Crystal record: InAl3SbAs3 (P1)

This crystal was derived from InAl3Sb4 (Cm; itself made from AlSb by substitution) by replacing 75% of the Sb by As in an ordered pattern.

How was it computed?
HSE06: hybrid DFT (our DFT code), gave the structure
r2SCAN: meta-GGA DFT (our DFT code), relaxed for itself

Computing times, on virtual CPUs of a shared AMD EPYC server
Method | k-points | One run
HSE06 (our DFT code) | 3×3×3 | 3.1 min on 2 CPUs
r2SCAN (our DFT code) | 3×3×3 | 3.2 min on 1 CPU
r2SCAN+SOC (our DFT code) | 3×3×3 | 3.2 min on 4 CPUs
r2SCANh (VASP) | 2×2×2 | not given
One run is the wall time to compute the 16-atom cell from scratch, at fixed geometry with those k-points, plus any analysis of its bands, orbitals and charges, which differs between methods.

Spin-orbit coupling is left out of the properties listed below, though the crystal holds Sb.

Where are the atoms?
The crystal is triclinic, P1 (No. 1), with a = 7.230 Å, b = 8.349 Å, c = 8.349 Å, α = 119.9°, β = 106.7°, γ = 90.1°. Its sites are Al (0.001, 0.012, 0.009), (0.993, 0.491, 0.488), (0.014, 0.004, 0.505), (0.993, 0.493, 0.001), (0.494, 0.264, 0.505), (0.517, 0.744, 0.990); In (0.493, 0.741, 0.503), (0.494, 0.250, 0.000); As (0.129, 0.192, 0.377), (0.104, 0.681, 0.368), (0.108, 0.186, 0.871), (0.639, 0.937, 0.887), (0.632, 0.430, 0.383), (0.629, 0.440, 0.868); Sb (0.129, 0.688, 0.874), (0.630, 0.947, 0.373).

What is known of its stability?
Its HSE06 energy of mixing from InAl3Sb4 and InAl3As4 in the Cm structure is +21 meV/atom.

What does the calculation predict?
Method | Band gap (eV) | Formation energy (eV/atom) | Volume per atom (Å³) | Harmonic-mean electron mass (m_e)
HSE06 | 1.52 | −0.455 | 25.73 | 0.142
r2SCAN | 1.25 | −0.461 | 25.73 | 0.142

In HSE06 the gap is direct in this ordered cell. PBEsol in our DFT code disagrees on the formation energy, giving −0.279 eV/atom. Local-orbital LDA in the program CP2K disagrees on the band gap, giving 0.75 eV.